Orthorhombic Hf2NbCN2 from first principles

The starting structure is that of HfN (Fm-3m), with 1/3 of the N replaced by C and 1/3 of the Hf replaced by Nb in one ordered arrangement.

Method
We optimised the atoms and lattice with plane-wave PBEsol in VASP, keeping the symmetry. For comparison we relaxed it with the machine-learned potential PET-OMat-S.

Computing times, on virtual CPUs of a shared server
Method | k-points | One run
PBEsol (VASP) | 11×8×4 | not given
r2SCAN (GPAW) | 11×8×4 | 13 min on 8 CPUs
PET-OMat-S | n/a | under 1 s on 1 CPU
One run is the wall time to compute the 12-atom cell from scratch, at fixed geometry with those k-points, plus any analysis of its bands, orbitals and charges, which differs between methods.

The density of states is a broadened average over interpolated bands, and can be 20% or more from the value at the Fermi level itself. The formation energy's elemental references include diamond-cubic C.

Structure
{"space_group": "Pmm2 (No. 25)", "abc_angstrom": [3.175, 4.481, 9.536], "angles": [90, 90, 90], "sites": [["C", "1b", 0, 0.5, 0.9979], ["C", "1b", 0, 0.5, 0.3343], ["N", "1c", 0.5, 0, 0.1646], ["N", "1c", 0.5, 0, 0.5034], ["N", "1b", 0, 0.5, 0.6681], ["N", "1c", 0.5, 0, 0.8307], ["Nb", "1a", 0, 0, 0.9923], ["Nb", "1d", 0.5, 0.5, 0.8415], ["Hf", "1d", 0.5, 0.5, 0.1634], ["Hf", "1a", 0, 0, 0.3322], ["Hf", "1d", 0.5, 0.5, 0.4999], ["Hf", "1a", 0, 0, 0.6717]]}

Properties
Method | Formation energy (eV/atom) | Bulk modulus (GPa) | Density of states within 0.4 eV of E_F (states/eV per atom)
PBEsol | −1.490 | n/a | 0.29
PET-OMat-S | −1.342 | 252 | n/a

Stability
At 0 K, PET-OMat-S finds it unstable, with imaginary vibration in a supercell of 48 atoms (down to 52i cm⁻¹).